Computed properties of Ir6Pt (Immm)

The starting structure is that of Ir (Fm-3m), with 1/7 of the Ir replaced by Pt in one ordered arrangement.

How was it computed?
We optimised the atoms and lattice with plane-wave PBEsol, keeping the symmetry. For comparison we relaxed it with the machine-learned potential SevenNet-l3i5.

Computing times, on virtual CPUs of a shared Intel Xeon (Granite Rapids) server
Method | k-points | One run
PBEsol | 12×12×12 | 40 s on 8 CPUs
r2SCAN | 12×12×12 | 2.5 min on 2 CPUs
SevenNet-l3i5 | n/a | under 1 s on 1 CPU
One run is the wall time to compute the 7-atom cell from scratch, at fixed geometry with those k-points, plus any analysis of its bands, orbitals and charges, which differs between methods.

The density of states is a broadened average over interpolated bands, and can be 20% or more from the value at the Fermi level itself. The k-mesh alone can make changes of about 3% in the density of states, so its trend here is hardly resolved.

Where are the atoms?
The crystal is orthorhombic (Immm). Its primitive cell in POSCAR format:
Ir6Pt
1.0
-2.7177 0 0
0 3.8374 0
1.3589 -1.9187 -9.5213
Ir Pt
6 1
Direct
0.4261 0.4261 0.8522
0.8562 0.8562 0.7125
0.2854 0.2854 0.5708
0.7146 0.7146 0.4292
0.1438 0.1438 0.2875
0.5739 0.5739 0.1478
0 0 0

What does the calculation predict?
Property | PBEsol | SevenNet-l3i5
Formation energy (eV/atom) | 0.031 | 0.014
Bulk modulus (GPa) | n/a | 331
Density of states within 0.4 eV of E_F (states/eV per atom) | 1.00 | n/a

What is known of its stability?
At 0 K, PBEsol finds no imaginary vibration at the zone centre. In PBEsol it is unstable against its elements.